HfAu4Zn (C2/m)

The starting structure is a calculated one from the Alexandria database (agm005873957).

Method
Our DFT code relaxed the cell in PBEsol, with our DFT code's soft PAW datasets, plane waves to 420 eV, Gaussian smearing of 0.1 eV. A copy was also relaxed with the hybrid HSE06 (our DFT code), the machine-learned potential MACE-MPA-0 and r2SCAN (our DFT code).

Computing times, on virtual CPUs of a shared AMD EPYC server
Method | k-points | One run
PBEsol (our DFT code) | 12×12×6 | 96 s on 1 CPU
r2SCAN (our DFT code) | 12×12×6 | 1.7 min on 1 CPU
HISS (our DFT code) | 10×10×5 | 67 s on 8 CPUs
HSE06 (our DFT code) | 10×10×5 | 65 s on 8 CPUs
MACE-MPA-0 | n/a | under 1 s on 1 CPU
One run is the wall time to compute the 6-atom cell from scratch, at fixed geometry with those k-points, plus any analysis of its bands, orbitals and charges, which differs between methods.

HSE06 tends to make a metal's bands too wide and its moments too large, so a GGA is often nearer to measurement. The density of states is a broadened average over interpolated bands, and can be 20% or more from the value at the Fermi level itself.

Properties
Property | Method and value
Formation energy (eV/atom) | PBEsol gives −0.406, HSE06 gives −0.403, MACE-MPA-0 gives −0.380, r2SCAN gives −0.404
Volume per atom (Å³) | PBEsol gives 17.06, HSE06 gives 17.56, MACE-MPA-0 gives 17.95, r2SCAN gives 17.47
Bulk modulus (GPa) | PBEsol gives 158, MACE-MPA-0 gives 142, r2SCAN gives 148
Density of states at E_F (states/eV per atom) | PBEsol gives 0.30, HSE06 gives 0.25, r2SCAN gives 0.30
Shear modulus (GPa) | PBEsol gives 44, MACE-MPA-0 gives 38, r2SCAN gives 41
Debye temperature from elasticity (K) | PBEsol gives 211, MACE-MPA-0 gives 198, r2SCAN gives 205

It has no band gap in PBEsol. It has none in HISS or HSE06 either. GAM in the program VASP disagrees on the formation energy, giving −0.194 eV/atom.

Stability
At 0 K, PBEsol finds no imaginary vibration at the zone centre.

Structure
data_HfAu4Zn
_symmetry_space_group_name_H-M 'C2/m'
_symmetry_Int_Tables_number 12
_cell_length_a 9.265
_cell_length_b 3.544
_cell_length_c 6.604
_cell_angle_alpha 90
_cell_angle_beta 109.2
_cell_angle_gamma 90
loop_
_atom_site_label
_atom_site_fract_x
_atom_site_fract_y
_atom_site_fract_z
Zn1 0 0 0.5
Hf1 0 0 0
Au1 0.3301 0 0.1724
Au2 0.6531 0 0.3402